VReFe4 (F-43m)

VReFe4 was modelled from VMoFe4 (F-43m) by replacing Mo by Re.

The geometry is from r2SCAN (our DFT code, 500 eV cutoff) under symmetry constraints. Values from PBEsol (our DFT code) and the machine-learned potential PET-OMat-S follow a separate relaxation.

Computing times, on virtual CPUs of a shared AMD EPYC server
Method | k-points | One run
r2SCAN (our DFT code) | 9×9×9 | 95 s on 1 CPU
PBEsol (our DFT code) | 9×9×9 | 50 s on 1 CPU
SCAN (VASP) | 9×9×9 | not given
PET-OMat-S | n/a | under 1 s on 1 CPU
PBEsol+DMFT (w2dynamics) | 16×16×16 | not given
One run is the wall time to compute the 6-atom cell from scratch, at fixed geometry with those k-points, plus any analysis of its bands, orbitals and charges, which differs between methods. DMFT's k-points and times are for primitive cells, which can have fewer atoms, and one run covers its bands and all the iterations of its loop.

r2SCAN tends to overstate a metal's moments. The density of states is a broadened average over interpolated bands, and can be 20% or more from the value at the Fermi level itself. The spins were started parallel, and another order may lie lower.

Formation energy (eV/atom): r2SCAN gives 0.103, PBEsol gives −0.074, PET-OMat-S gives −0.030
Spin moment per atom (μB): r2SCAN gives 1.71, PBEsol gives 0.57
Volume per atom (Å³): r2SCAN gives 12.46, PBEsol gives 11.31, PET-OMat-S gives 11.80
Bulk modulus (GPa): r2SCAN gives 179, PBEsol gives 283, PET-OMat-S gives 199
Density of states at E_F (states/eV per atom): r2SCAN gives 0.95, PBEsol gives 1.32
Shear modulus (GPa): r2SCAN gives 104, PBEsol gives 140, PET-OMat-S gives 92

It has no band gap in r2SCAN. LDA in the program GPAW has no result, as it didn't converge within the allowed steps. The hybrid HSE06 in our DFT code has no result, as its electronic state failed the program's own checks. Dynamical mean-field theory (PBEsol+DMFT in w2dynamics; U = 6.6 eV and J = 0.82 eV on Fe d; U = 4.9 eV and J = 0.64 eV on V d) describes the paramagnet at 600 K. Such results depend on U and J. The paramagnet is a metal whose quasiparticles are damped, so its mass enhancement is rough. It has a mass enhancement of 2.1 and unscreened d moments of up to 0.9 μB.

At 0 K, PBEsol finds no imaginary vibration at the zone centre. In r2SCAN it is unstable against its elements.

The crystal is cubic (F-43m). Its primitive cell in extended XYZ format, in Å:
6
Lattice="0 3.3437 3.3437 3.3437 0 3.3437 3.3437 3.3437 0" pbc="T T T"
V 0 0 0
Fe 4.181 2.507 4.181
Fe 4.181 4.181 2.507
Fe 2.507 2.507 2.507
Fe 2.507 4.181 4.181
Re 5.016 5.016 5.016